Relaxed structures: CsFeMo2O8

One point defect at a time was put into CsFeMo2O8: O vacancy (4-fold site); Fe-on-Mo antisite; Cu interstitial. The perfect cell has 36 atoms. Its lattice was held, and the atoms relaxed.

CsFeMo2O8 (P-3), spin-polarized, not the ground state, relaxed in r2SCAN:
{"group": "P-3", "cell": {"a": 5.718, "c": 7.997}, "sites": [["Cs", "1a", 0, 0, 0], ["Fe", "1b", 0, 0, 0.5], ["Mo", "2d", "1/3", "2/3", 0.7144], ["O", "2d", "1/3", "2/3", 0.9298], ["O", "6g", 0.1622, 0.8375, 0.6463]]}

CsFeMo2O8 (started in P-3), spin-polarized, not the ground state, relaxed in PBEsol:
{"group": "P-3m1", "cell": {"a": 5.706, "c": 7.947}, "sites": [["Cs", "1a", 0, 0, 0], ["Fe", "1b", 0, 0, 0.5], ["Mo", "2d", "1/3", "2/3", 0.7153], ["O", "2d", "1/3", "2/3", 0.9326], ["O", "6i", 0.1618, 0.3235, 0.6469]]}

CsFeMo2O8 (P-3), spin-polarized, not the ground state, relaxed in r2SCAN+rVV10:
{"group": "P-3", "cell": {"a": 5.701, "c": 7.815}, "sites": [["Cs", "1a", 0, 0, 0], ["Fe", "1b", 0, 0, 0.5], ["Mo", "2d", "1/3", "2/3", 0.2802], ["O", "2d", "1/3", "2/3", 0.0596], ["O", "6g", 0.1604, 0.3241, 0.3504]]}

A neutral O vacancy (4-fold site) in CsFeMo2O8 (P-3), 36-atom cell, spin-polarized, not the ground state, relaxed in r2SCAN:
{"group": "R3", "cell": {"a": 9.905, "c": 23.992}, "sites": [["Cs", "9b", 0.0004, 0.6499, 0.3343], ["Fe", "9b", 0.0044, 0.6698, 0.4998], ["Mo", "3a", 0, 0, 0.2297], ["Mo", "3a", 0, 0, 0.5711], ["Mo", "3a", 0, 0, 0.9042], ["Mo", "9b", 0.0023, 0.3336, 0.0958], ["O", "3a", 0, 0, 0.6432], ["O", "3a", 0, 0, 0.9763], ["O", "9b", 0.0076, 0.3347, 0.0236], ["O", "9b", 0.0264, 0.5155, 0.451], ["O", "9b", 0.0274, 0.5174, 0.7864], ["O", "9b", 0.0286, 0.5172, 0.1171], ["O", "9b", 0.1748, 0.6904, 0.2157], ["O", "9b", 0.176, 0.696, 0.8828], ["O", "9b", 0.1779, 0.6948, 0.5485]]}

A neutral O vacancy (4-fold site) in CsFeMo2O8 (P-3), 36-atom cell, spin-polarized, not the ground state, relaxed in PBEsol:
{"group": "R3", "cell": {"a": 9.882, "c": 23.842}, "sites": [["Cs", "9b", 0.0218, 0.6878, 0.668], ["Fe", "9b", 0.0061, 0.6717, 0.4993], ["Mo", "3a", 0, 0, 0.2325], ["Mo", "3a", 0, 0, 0.5725], ["Mo", "3a", 0, 0, 0.9056], ["Mo", "9b", 0, 0.3361, 0.7611], ["O", "3a", 0, 0, 0.6453], ["O", "3a", 0, 0, 0.9782], ["O", "9b", 0.0001, 0.8285, 0.5498], ["O", "9b", 0.0031, 0.5049, 0.4504], ["O", "9b", 0.0043, 0.5073, 0.7864], ["O", "9b", 0.0051, 0.5069, 0.1157], ["O", "9b", 0.0092, 0.3336, 0.0216], ["O", "9b", 0.1642, 0.6708, 0.5492], ["O", "9b", 0.1645, 0.6731, 0.8835]]}

A neutral Fe-on-Mo antisite in CsFeMo2O8 (P-3), 36-atom cell, spin-polarized, not the ground state, relaxed in r2SCAN:
{"group": "R3", "cell": {"a": 9.905, "c": 23.992}, "sites": [["Cs", "9b", 0.0102, 0.6677, 0.9983], ["Fe", "3a", 0, 0, 0.2332], ["Fe", "9b", 0.0001, 0.6726, 0.167], ["Mo", "3a", 0, 0, 0.5709], ["Mo", "3a", 0, 0, 0.9042], ["Mo", "9b", 0.0024, 0.3341, 0.4293], ["O", "3a", 0, 0, 0.3003], ["O", "3a", 0, 0, 0.6425], ["O", "3a", 0, 0, 0.9759], ["O", "9b", 0.0004, 0.5041, 0.784], ["O", "9b", 0.001, 0.505, 0.1209], ["O", "9b", 0.0014, 0.3418, 0.0243], ["O", "9b", 0.0023, 0.5067, 0.45], ["O", "9b", 0.0083, 0.832, 0.8822], ["O", "9b", 0.1607, 0.1588, 0.2116], ["O", "9b", 0.1659, 0.676, 0.2156]]}

A neutral Fe-on-Mo antisite in CsFeMo2O8 (P-3), 36-atom cell, spin-polarized, not the ground state, relaxed in PBEsol:
{"group": "R3", "cell": {"a": 9.882, "c": 23.842}, "sites": [["Cs", "9b", 0.0118, 0.6679, 0.9984], ["Fe", "3a", 0, 0, 0.2325], ["Fe", "9b", 0, 0.6733, 0.1674], ["Mo", "3a", 0, 0, 0.5713], ["Mo", "3a", 0, 0, 0.9045], ["Mo", "9b", 0.0032, 0.334, 0.4293], ["O", "3a", 0, 0, 0.3003], ["O", "3a", 0, 0, 0.6435], ["O", "3a", 0, 0, 0.9768], ["O", "9b", 0.0017, 0.5068, 0.4497], ["O", "9b", 0.0024, 0.3444, 0.0237], ["O", "9b", 0.0096, 0.8322, 0.8825], ["O", "9b", 0.1612, 0.8274, 0.4547], ["O", "9b", 0.1616, 0.1611, 0.2104], ["O", "9b", 0.1633, 0.828, 0.1172], ["O", "9b", 0.1646, 0.6748, 0.216]]}

A neutral Fe-on-Mo antisite in CsFeMo2O8 (P-3), 36-atom cell, spin-polarized, not the ground state, relaxed in r2SCAN+rVV10:
{"group": "R3", "cell": {"a": 9.875, "c": 23.446}, "sites": [["Cs", "9b", 0.0104, 0.6677, 0.3312], ["Fe", "3a", 0, 0, 0.5676], ["Fe", "9b", 0.0003, 0.6727, 0.4998], ["Mo", "3a", 0, 0, 0.2385], ["Mo", "3a", 0, 0, 0.9054], ["Mo", "9b", 0.0024, 0.3344, 0.7602], ["O", "3a", 0, 0, 0.3119], ["O", "3a", 0, 0, 0.6362], ["O", "3a", 0, 0, 0.9787], ["O", "9b", 0.0003, 0.505, 0.4524], ["O", "9b", 0.001, 0.3411, 0.3535], ["O", "9b", 0.0016, 0.507, 0.7815], ["O", "9b", 0.009, 0.8322, 0.2159], ["O", "9b", 0.1606, 0.1594, 0.5454], ["O", "9b", 0.1627, 0.8292, 0.4489], ["O", "9b", 0.1654, 0.6756, 0.5494]]}

A neutral Cu interstitial in CsFeMo2O8 (P-3), 36-atom cell, spin-polarized, not the ground state, relaxed in r2SCAN:
{"group": "P-1", "cell": {"a": 9.831, "b": 9.831, "c": 9.831, "alpha": 60.49, "beta": 60.49, "gamma": 60.49}, "sites": [["Cs", "1a", 0, 0, 0], ["Cs", "2i", 0.3772, 0.3135, 0.3106], ["Cu", "1g", 0, 0.5, 0.5], ["Fe", "1h", 0.5, 0.5, 0.5], ["Fe", "2i", 0.171, 0.1634, 0.1717], ["Mo", "2i", 0.0957, 0.4208, 0.7724], ["Mo", "2i", 0.2355, 0.9116, 0.5687], ["Mo", "2i", 0.425, 0.7563, 0.1038], ["O", "2i", 0.0222, 0.3469, 0.6936], ["O", "2i", 0.043, 0.8825, 0.7093], ["O", "2i", 0.0521, 0.3912, 0.1972], ["O", "2i", 0.1205, 0.2662, 0.96], ["O", "2i", 0.2162, 0.0736, 0.3782], ["O", "2i", 0.2801, 0.9468, 0.1353], ["O", "2i", 0.2845, 0.4505, 0.628], ["O", "2i", 0.3044, 0.971, 0.6563], ["O", "2i", 0.3501, 0.6937, 0.025], ["O", "2i", 0.3824, 0.2185, 0.0438], ["O", "2i", 0.3849, 0.7232, 0.5348], ["O", "2i", 0.4489, 0.5979, 0.2936]]}

A neutral Cu interstitial in CsFeMo2O8 (P-3), 36-atom cell, spin-polarized, not the ground state, relaxed in PBEsol:
{"group": "P-1", "cell": {"a": 9.783, "b": 9.783, "c": 9.783, "alpha": 60.67, "beta": 60.67, "gamma": 60.67}, "sites": [["Cs", "1a", 0, 0, 0], ["Cs", "2i", 0.3786, 0.3132, 0.3093], ["Cu", "1g", 0, 0.5, 0.5], ["Fe", "1h", 0.5, 0.5, 0.5], ["Fe", "2i", 0.171, 0.1634, 0.1713], ["Mo", "2i", 0.0954, 0.4217, 0.7705], ["Mo", "2i", 0.2361, 0.9103, 0.5695], ["Mo", "2i", 0.4253, 0.7567, 0.1027], ["O", "2i", 0.0215, 0.3452, 0.6928], ["O", "2i", 0.0412, 0.8843, 0.7095], ["O", "2i", 0.0517, 0.3884, 0.2013], ["O", "2i", 0.1182, 0.2688, 0.9603], ["O", "2i", 0.2192, 0.0706, 0.3771], ["O", "2i", 0.2804, 0.9492, 0.1319], ["O", "2i", 0.2866, 0.4491, 0.6269], ["O", "2i", 0.3057, 0.9705, 0.6572], ["O", "2i", 0.3505, 0.6925, 0.0238], ["O", "2i", 0.3802, 0.2204, 0.0446], ["O", "2i", 0.3856, 0.7199, 0.5377], ["O", "2i", 0.4475, 0.5997, 0.2945]]}

A neutral Cu interstitial in CsFeMo2O8 (P-3), 36-atom cell, spin-polarized, not the ground state, relaxed in r2SCAN+rVV10:
{"group": "P-1", "cell": {"a": 9.674, "b": 9.674, "c": 9.674, "alpha": 61.38, "beta": 61.38, "gamma": 61.38}, "sites": [["Cs", "1a", 0, 0, 0], ["Cs", "2i", 0.3136, 0.3739, 0.3151], ["Cu", "1f", 0.5, 0, 0.5], ["Fe", "1h", 0.5, 0.5, 0.5], ["Fe", "2i", 0.1719, 0.1698, 0.1631], ["Mo", "2i", 0.1004, 0.426, 0.7581], ["Mo", "2i", 0.2303, 0.9031, 0.5777], ["Mo", "2i", 0.4284, 0.765, 0.0888], ["O", "2i", 0.0261, 0.3486, 0.6886], ["O", "2i", 0.0582, 0.8472, 0.7421], ["O", "2i", 0.0635, 0.3965, 0.19], ["O", "2i", 0.1559, 0.2677, 0.9355], ["O", "2i", 0.1759, 0.0615, 0.4021], ["O", "2i", 0.2695, 0.9433, 0.1423], ["O", "2i", 0.2758, 0.4805, 0.5914], ["O", "2i", 0.3037, 0.9831, 0.6554], ["O", "2i", 0.3472, 0.6899, 0.024], ["O", "2i", 0.3935, 0.7297, 0.523], ["O", "2i", 0.3945, 0.1859, 0.0816], ["O", "2i", 0.4834, 0.6061, 0.2661]]}
